Relaxed structures: SrAgCu2

In SrAgCu2, every Ag atom was replaced by Li or Pd. Each began in the structure of SrAgCu2, and the atoms and the lattice relaxed within its symmetry.

SrAgCu2 (R-3m), relaxed in PBEsol (our DFT code):
{"group": "R-3m", "cell": {"a": 4.365, "c": 15.316}, "sites": [["Ag", "3b", 0, 0, 0.5], ["Cu", "6c", 0, 0, 0.1923], ["Sr", "3a", 0, 0, 0]]}

SrAgCu2 (R-3m), relaxed in mBEEF (VASP):
{"group": "R-3m", "cell": {"a": 4.409, "c": 15.68}, "sites": [["Ag", "3b", 0, 0, 0.5], ["Cu", "6c", 0, 0, 0.1906], ["Sr", "3a", 0, 0, 0]]}

SrLiCu2 (R-3m), relaxed in PBEsol (our DFT code):
{"group": "R-3m", "cell": {"a": 4.256, "c": 15.707}, "sites": [["Cu", "6c", 0, 0, 0.1914], ["Li", "3b", 0, 0, 0.5], ["Sr", "3a", 0, 0, 0]]}

SrLiCu2 (R-3m), relaxed in mBEEF (VASP):
{"group": "R-3m", "cell": {"a": 4.305, "c": 16.089}, "sites": [["Cu", "6c", 0, 0, 0.1891], ["Li", "3b", 0, 0, 0.5], ["Sr", "3a", 0, 0, 0]]}

SrPdCu2 (R-3m), relaxed in PBEsol (our DFT code):
{"group": "R-3m", "cell": {"a": 4.285, "c": 15.12}, "sites": [["Cu", "6c", 0, 0, 0.1907], ["Pd", "3b", 0, 0, 0.5], ["Sr", "3a", 0, 0, 0]]}

SrPdCu2 (R-3m), held on the lattice of SrAgCu2, relaxed in r2SCAN (our DFT code):
{"group": "R-3m", "cell": {"a": 4.39, "c": 15.623}, "sites": [["Cu", "6c", 0, 0, 0.1877], ["Pd", "3b", 0, 0, 0.5], ["Sr", "3a", 0, 0, 0]]}

SrPdCu2 (R-3m), held on the lattice of SrAgCu2, relaxed in PBEsol (our DFT code):
{"group": "R-3m", "cell": {"a": 4.365, "c": 15.316}, "sites": [["Cu", "6c", 0, 0, 0.1886], ["Pd", "3b", 0, 0, 0.5], ["Sr", "3a", 0, 0, 0]]}

SrPdCu2 (R-3m), held on the lattice of SrAgCu2, relaxed in mBEEF (VASP):
{"group": "R-3m", "cell": {"a": 4.402, "c": 15.813}, "sites": [["Cu", "6c", 0, 0, 0.1862], ["Pd", "3b", 0, 0, 0.5], ["Sr", "3a", 0, 0, 0]]}
